Relaxed structures: BAs

One point defect at a time was put into BAs: As-on-B antisite; B-on-As antisite. The perfect cell has 54 atoms. Its lattice was held, and the atoms relaxed.

A neutral As-on-B antisite in BAs (F-43m), 54-atom cell, relaxed in PBEsol (GPAW):
{"group": "F-43m", "cell": {"a": 14.323}, "sites": [["As", "4a", 0, 0, 0], ["As", "4d", 0.25, 0.25, 0.75], ["As", "16e", 0.1541, 0.1541, 0.6541], ["As", "16e", 0.1668, 0.1668, 0.3332], ["As", "24f", 0, 0, 0.3332], ["As", "48h", 0.0002, 0.1667, 0.1667], ["B", "16e", 0.0833, 0.0833, 0.0833], ["B", "16e", 0.0835, 0.0835, 0.4165], ["B", "24g", 0.0835, 0.25, 0.25], ["B", "48h", 0.0815, 0.0815, 0.7511]]}

A neutral B-on-As antisite in BAs (F-43m), 54-atom cell, relaxed in PBEsol (GPAW):
{"group": "F-43m", "cell": {"a": 14.323}, "sites": [["As", "16e", 0.0832, 0.0832, 0.5832], ["As", "16e", 0.0833, 0.0833, 0.9167], ["As", "24g", 0.0829, 0.25, 0.75], ["As", "48h", 0.0857, 0.0857, 0.2505], ["B", "4a", 0, 0, 0], ["B", "4c", 0.25, 0.25, 0.25], ["B", "16e", 0.1667, 0.1667, 0.6667], ["B", "16e", 0.1764, 0.1764, 0.3236], ["B", "24f", 0, 0, 0.3327], ["B", "48h", 0.0005, 0.1665, 0.1665]]}
